Relaxed structures: GeSc2Se2Te2

Hydrostatic pressure was applied to GeSc2Se2Te2. The atoms and the lattice relaxed at each pressure.

GeSc2Se2Te2 (Imm2), at 1 GPa, relaxed in PBE (Quantum ESPRESSO):
{"group": "Imm2", "cell": {"a": 5.617, "b": 5.776, "c": 11.282}, "sites": [["Ge", "2a", 0, 0, 0.0224], ["Sc", "2a", 0, 0, 0.4923], ["Sc", "2b", 0, 0.5, 0.7537], ["Se", "2a", 0, 0, 0.2549], ["Se", "2b", 0, 0.5, 0.9913], ["Te", "2a", 0, 0, 0.7436], ["Te", "2b", 0, 0.5, 0.4919]]}

GeSc2Se2Te2 (Imm2), at 2 GPa, relaxed in PBE (Quantum ESPRESSO):
{"group": "Imm2", "cell": {"a": 5.587, "b": 5.745, "c": 11.207}, "sites": [["Ge", "2a", 0, 0, 0.0214], ["Sc", "2a", 0, 0, 0.4926], ["Sc", "2b", 0, 0.5, 0.7535], ["Se", "2a", 0, 0, 0.2548], ["Se", "2b", 0, 0.5, 0.9925], ["Te", "2a", 0, 0, 0.7447], ["Te", "2b", 0, 0.5, 0.4905]]}

GeSc2Se2Te2 (Imm2), at 3 GPa, relaxed in PBE (Quantum ESPRESSO):
{"group": "Imm2", "cell": {"a": 5.557, "b": 5.715, "c": 11.138}, "sites": [["Ge", "2a", 0, 0, 0.0208], ["Sc", "2a", 0, 0, 0.4929], ["Sc", "2b", 0, 0.5, 0.7534], ["Se", "2a", 0, 0, 0.2547], ["Se", "2b", 0, 0.5, 0.9937], ["Te", "2a", 0, 0, 0.7455], ["Te", "2b", 0, 0.5, 0.4891]]}

GeSc2Se2Te2 (Imm2), at 4 GPa, relaxed in PBE (Quantum ESPRESSO):
{"group": "Imm2", "cell": {"a": 5.53, "b": 5.687, "c": 11.077}, "sites": [["Ge", "2a", 0, 0, 0.0205], ["Sc", "2a", 0, 0, 0.4932], ["Sc", "2b", 0, 0.5, 0.7531], ["Se", "2a", 0, 0, 0.2546], ["Se", "2b", 0, 0.5, 0.9946], ["Te", "2a", 0, 0, 0.7462], ["Te", "2b", 0, 0.5, 0.4878]]}
